Relaxed structures: TiIrCoSi

In TiIrCoSi, one Si atom in 8 was replaced by Ge, As or In. All runs used one cell of 32 atoms, in which the atoms and the lattice relaxed.

TiIrCoSi (F-43m), spin-polarized, not the ground state, relaxed in PBEsol:
{"group": "F-43m", "cell": {"a": 5.899}, "sites": [["Co", "4d", 0.25, 0.25, 0.75], ["Ir", "4c", 0.25, 0.25, 0.25], ["Si", "4b", 0, 0, 0.5], ["Ti", "4a", 0, 0, 0]]}

Ge substituting for Si in TiIrCoSi (F-43m), 1 in 8, spin-polarized, not the ground state, relaxed in r2SCAN:
{"group": "F-43m", "cell": {"a": 11.889}, "sites": [["Co", "16e", 0.1232, 0.1232, 0.6232], ["Co", "16e", 0.1256, 0.1256, 0.1256], ["Ge", "4d", 0.25, 0.25, 0.75], ["Ir", "16e", 0.1232, 0.1232, 0.8768], ["Ir", "16e", 0.1253, 0.1253, 0.3747], ["Si", "4c", 0.25, 0.25, 0.25], ["Si", "24f", 0, 0, 0.2501], ["Ti", "4a", 0, 0, 0], ["Ti", "4b", 0, 0, 0.5], ["Ti", "24g", 0, 0.25, 0.25]]}

Ge substituting for Si in TiIrCoSi (F-43m), 1 in 8, spin-polarized, not the ground state, relaxed in PBEsol:
{"group": "F-43m", "cell": {"a": 11.819}, "sites": [["Co", "16e", 0.1231, 0.1231, 0.6231], ["Co", "16e", 0.126, 0.126, 0.126], ["Ge", "4d", 0.25, 0.25, 0.75], ["Ir", "16e", 0.123, 0.123, 0.877], ["Ir", "16e", 0.1253, 0.1253, 0.3747], ["Si", "4c", 0.25, 0.25, 0.25], ["Si", "24f", 0, 0, 0.2502], ["Ti", "4a", 0, 0, 0], ["Ti", "4b", 0, 0, 0.5], ["Ti", "24g", 0.0001, 0.25, 0.75]]}

As substituting for Si in TiIrCoSi (F-43m), 1 in 8, spin-polarized, not the ground state, relaxed in r2SCAN:
{"group": "F-43m", "cell": {"a": 11.898}, "sites": [["As", "4d", 0.25, 0.25, 0.75], ["Co", "16e", 0.1229, 0.1229, 0.6229], ["Co", "16e", 0.1255, 0.1255, 0.1255], ["Ir", "16e", 0.123, 0.123, 0.877], ["Ir", "16e", 0.1255, 0.1255, 0.3745], ["Si", "4c", 0.25, 0.25, 0.25], ["Si", "24f", 0, 0, 0.2504], ["Ti", "4a", 0, 0, 0], ["Ti", "4b", 0, 0, 0.5], ["Ti", "24g", 0.0011, 0.25, 0.25]]}

As substituting for Si in TiIrCoSi (F-43m), 1 in 8, spin-polarized, not the ground state, relaxed in PBEsol:
{"group": "F-43m", "cell": {"a": 11.826}, "sites": [["As", "4d", 0.25, 0.25, 0.75], ["Co", "16e", 0.1229, 0.1229, 0.6229], ["Co", "16e", 0.1261, 0.1261, 0.1261], ["Ir", "16e", 0.1229, 0.1229, 0.8771], ["Ir", "16e", 0.1254, 0.1254, 0.3746], ["Si", "4c", 0.25, 0.25, 0.25], ["Si", "24f", 0, 0, 0.2505], ["Ti", "4a", 0, 0, 0], ["Ti", "4b", 0, 0, 0.5], ["Ti", "24g", 0.0008, 0.25, 0.25]]}

In substituting for Si in TiIrCoSi (F-43m), 1 in 8, spin-polarized, not the ground state, relaxed in r2SCAN:
{"group": "F-43m", "cell": {"a": 11.941}, "sites": [["Co", "16e", 0.1203, 0.1203, 0.6203], ["Co", "16e", 0.1263, 0.1263, 0.1263], ["In", "4d", 0.25, 0.25, 0.75], ["Ir", "16e", 0.1201, 0.1201, 0.8799], ["Ir", "16e", 0.1256, 0.1256, 0.3744], ["Si", "4c", 0.25, 0.25, 0.25], ["Si", "24f", 0, 0, 0.2498], ["Ti", "4a", 0, 0, 0], ["Ti", "4b", 0, 0, 0.5], ["Ti", "24g", 0.0007, 0.25, 0.25]]}

In substituting for Si in TiIrCoSi (F-43m), 1 in 8, spin-polarized, not the ground state, relaxed in PBEsol:
{"group": "F-43m", "cell": {"a": 11.869}, "sites": [["Co", "16e", 0.1195, 0.1195, 0.6195], ["Co", "16e", 0.1265, 0.1265, 0.1265], ["In", "4d", 0.25, 0.25, 0.75], ["Ir", "16e", 0.1199, 0.1199, 0.8801], ["Ir", "16e", 0.1259, 0.1259, 0.3741], ["Si", "4c", 0.25, 0.25, 0.25], ["Si", "24f", 0, 0, 0.2503], ["Ti", "4a", 0, 0, 0], ["Ti", "4b", 0, 0, 0.5], ["Ti", "24g", 0.0002, 0.25, 0.25]]}
